Relaxed structures: NbSn5

One point defect at a time was put into NbSn5: Nb-on-Sn antisite (10-fold site); Sn vacancy (8-fold site); O interstitial. The perfect cell has 24 atoms. Its lattice was held, and the atoms relaxed.

A neutral Nb-on-Sn antisite (10-fold site) in NbSn5 (Pmma), 24-atom cell, relaxed in r2SCAN:
{"group": "Amm2", "cell": {"a": 9.887, "b": 8.163, "c": 14.767}, "sites": [["Nb", "2b", 0.5, 0, 0.32], ["Nb", "4d", 0, 0.2204, 0.3397], ["Nb", "4e", 0.5, 0.21, 0.1546], ["Sn", "2a", 0, 0, 0.1767], ["Sn", "2a", 0, 0, 0.6939], ["Sn", "2b", 0.5, 0, 0.8103], ["Sn", "4c", 0.1699, 0, 0.896], ["Sn", "4c", 0.214, 0, 0.4194], ["Sn", "4c", 0.3033, 0, 0.07], ["Sn", "4c", 0.3223, 0, 0.6082], ["Sn", "4d", 0, 0.2385, 0.5298], ["Sn", "4e", 0.5, 0.2252, 0.4676], ["Sn", "8f", 0.2612, 0.2218, 0.2571]]}

A neutral Nb-on-Sn antisite (10-fold site) in NbSn5 (Pmma), 24-atom cell, relaxed in PBEsol:
{"group": "Amm2", "cell": {"a": 9.81, "b": 7.985, "c": 14.766}, "sites": [["Nb", "2b", 0.5, 0, 0.3149], ["Nb", "4d", 0, 0.2265, 0.3402], ["Nb", "4e", 0.5, 0.233, 0.1529], ["Sn", "2a", 0, 0, 0.1821], ["Sn", "2a", 0, 0, 0.6963], ["Sn", "2b", 0.5, 0, 0.8144], ["Sn", "4c", 0.1774, 0, 0.8997], ["Sn", "4c", 0.2119, 0, 0.4161], ["Sn", "4c", 0.3038, 0, 0.6041], ["Sn", "4c", 0.3097, 0, 0.0745], ["Sn", "4d", 0, 0.2419, 0.5301], ["Sn", "4e", 0.5, 0.2163, 0.4653], ["Sn", "8f", 0.2609, 0.2233, 0.2567]]}

A neutral Sn vacancy (8-fold site) in NbSn5 (Pmma), 24-atom cell, relaxed in r2SCAN:
23
Lattice="0 8.1634 0 0 -4.0817 -7.3837 -9.887 0 0" pbc="T T T"
Sn -9.813 -3.929 -7.336
Sn -9.813 -0.153 -7.336
Sn -4.754 -0.004 -7.244
Sn -4.754 4.086 -7.244
Sn -2.31 -2.041 -6.477
Sn -2.223 2.041 -6.489
Nb -7.298 0.12 -6.071
Nb -7.298 3.961 -6.071
Sn -9.327 2.041 -5.132
Sn -5.788 -2.041 -4.924
Sn -5.706 2.041 -4.695
Sn -2.602 -0.016 -4.195
Sn -2.602 4.098 -4.195
Sn -8.034 -0.274 -3.349
Sn -8.034 4.356 -3.349
Sn -0.555 6.123 -2.61
Sn -0.62 2.041 -2.42
Sn -4.36 6.123 -2.363
Sn -4.236 2.041 -2.2
Nb -2.378 -0.129 -1.394
Nb -2.378 4.211 -1.394
Sn -7.105 6.123 -0.99
Sn -7.234 2.041 -0.878

A neutral Sn vacancy (8-fold site) in NbSn5 (Pmma), 24-atom cell, relaxed in PBEsol:
23
Lattice="0 7.9854 0 0 -3.9927 -7.383 -9.8099 0 0" pbc="T T T"
Sn -9.727 -3.821 -7.346
Sn -9.727 -0.171 -7.346
Sn -4.734 0.004 -7.23
Sn -4.734 3.989 -7.23
Sn -2.341 -1.996 -6.467
Sn -2.245 1.996 -6.55
Nb -7.256 0.067 -6.066
Nb -7.256 3.926 -6.066
Sn -9.26 1.996 -5.173
Sn -5.652 -1.996 -4.893
Sn -5.617 1.996 -4.773
Sn -2.56 -0.004 -4.198
Sn -2.56 3.997 -4.198
Sn -7.95 -0.247 -3.327
Sn -7.95 4.24 -3.327
Sn -0.559 5.989 -2.55
Sn -0.557 1.996 -2.458
Sn -4.304 5.989 -2.315
Sn -4.27 1.996 -2.234
Nb -2.371 -0.039 -1.384
Nb -2.371 4.032 -1.384
Sn -7.165 1.996 -0.906
Sn -7.13 5.989 -0.929

A neutral O interstitial in NbSn5 (Pmma), 24-atom cell, relaxed in r2SCAN:
25
Lattice="0 8.1634 0 0 -4.0817 -7.3837 -9.887 0 0" pbc="T T T"
Sn -4.936 4.098 -7.256
Sn -4.844 0.055 -7.164
Sn -2.292 -2.028 -6.515
Sn -2.388 2.082 -6.488
Nb -7.488 0.075 -5.997
Nb -7.471 4.094 -6.014
Sn -9.407 2.104 -5.158
Sn -9.363 -2.019 -5.125
Sn -5.629 -2.05 -4.954
Sn -5.68 2.09 -4.911
Sn -2.707 -0.016 -4.214
Sn -2.815 4.17 -4.217
Sn -7.563 -0.038 -3.207
Sn -7.642 4.111 -3.213
Sn -0.873 2.054 -2.651
Sn -0.763 6.136 -2.497
Sn -4.485 2.068 -2.281
Sn -4.462 6.124 -2.275
O -8.859 1.218 -1.924
Nb -2.571 0.038 -1.404
Nb -2.513 4.08 -1.404
Sn -7.317 6.188 -0.943
Sn -7.216 2.211 -0.809
Sn -9.822 0.015 -0.255
Sn -0.002 4.162 -0.101

A neutral O interstitial in NbSn5 (Pmma), 24-atom cell, relaxed in PBEsol:
25
Lattice="0 7.9854 0 0 -3.9927 -7.383 -9.8099 0 0" pbc="T T T"
Sn -4.809 0.067 -7.159
Sn -4.887 3.989 -7.246
Sn -2.295 -1.985 -6.566
Sn -2.349 2.032 -6.514
Nb -7.426 0.089 -6.001
Nb -7.413 3.996 -6.011
Sn -9.301 -1.968 -5.138
Sn -9.349 2.053 -5.142
Sn -5.576 -2.005 -4.961
Sn -5.596 2.052 -4.897
Sn -2.713 -0.025 -4.232
Sn -2.787 4.089 -4.231
Sn -7.464 -0.035 -3.202
Sn -7.6 4.013 -3.198
Sn -0.89 2.022 -2.645
Sn -0.723 6.003 -2.512
Sn -4.459 2.027 -2.259
Sn -4.469 5.99 -2.278
O -8.78 1.21 -1.93
Nb -2.551 0.01 -1.407
Nb -2.506 4.024 -1.402
Sn -7.278 6.04 -0.891
Sn -7.147 2.138 -0.759
Sn -9.749 0.019 -0.249
Sn -9.796 4.061 -0.136
